Relaxed structures: Zn3CSe

In Zn3CSe, every Se atom was replaced by S or Te. Each began in the structure of Zn3CSe, and the atoms and the lattice relaxed within its symmetry.

Zn3CTe (P3m1), held on the lattice of Zn3CSe, relaxed in PBEsol (VASP):
{"group": "P3m1", "cell": {"a": 3.633, "c": 6.421}, "sites": [["C", "1a", 0, 0, 0.247], ["Te", "1b", "1/3", "2/3", 0.7934], ["Zn", "1a", 0, 0, 0.5582], ["Zn", "1b", "1/3", "2/3", 0.3108], ["Zn", "1c", "2/3", "1/3", 0.0905]]}
